Relaxed structures: Ge2SSe

Biaxial strain was applied to Ge2SSe in the (001) plane. Positive strain is tensile. Indices refer to the conventional cell of the ordered crystal (Pmc21). The atoms and the rest of the lattice relaxed, so that the only stress is the imposed one.

Ge2SSe (Pmc21), -1.5% biaxial strain in the (001) plane, relaxed in rev-vdW-DF2 (VASP):
{"group": "Pmc2_1", "cell": {"a": 3.73, "b": 4.286, "c": 10.827}, "sites": [["Ge", "2a", 0, 0.1114, 0.6198], ["Ge", "2b", 0.5, 0.3469, 0.3733], ["S", "2b", 0.5, 0.261, 0.1504], ["Se", "2a", 0, 0.2426, 0.8565]]}

Ge2SSe (Pmc21), +1.5% biaxial strain in the (001) plane, relaxed in rev-vdW-DF2 (VASP):
{"group": "Pmc2_1", "cell": {"a": 3.843, "b": 4.417, "c": 10.708}, "sites": [["Ge", "2a", 0, 0.1084, 0.6195], ["Ge", "2b", 0.5, 0.3512, 0.3738], ["S", "2b", 0.5, 0.2479, 0.1507], ["Se", "2a", 0, 0.255, 0.8559]]}

Ge2SSe (Pmc21), +3% biaxial strain in the (001) plane, relaxed in rev-vdW-DF2 (VASP):
{"group": "Pmc2_1", "cell": {"a": 3.9, "b": 4.482, "c": 10.624}, "sites": [["Ge", "2a", 0, 0.1046, 0.6186], ["Ge", "2b", 0.5, 0.3548, 0.3747], ["S", "2b", 0.5, 0.2427, 0.1511], ["Se", "2a", 0, 0.2603, 0.8556]]}

Ge2SSe (Pmc21), +3% biaxial strain in the (001) plane, other dimensions held, relaxed in rev-vdW-DF2 (VASP):
{"group": "Pmc2_1", "cell": {"a": 3.9, "b": 4.482, "c": 10.775}, "sites": [["Ge", "2a", 0, 0.1056, 0.6212], ["Ge", "2b", 0.5, 0.3551, 0.3723], ["S", "2b", 0.5, 0.2435, 0.1515], ["Se", "2a", 0, 0.2585, 0.855]]}
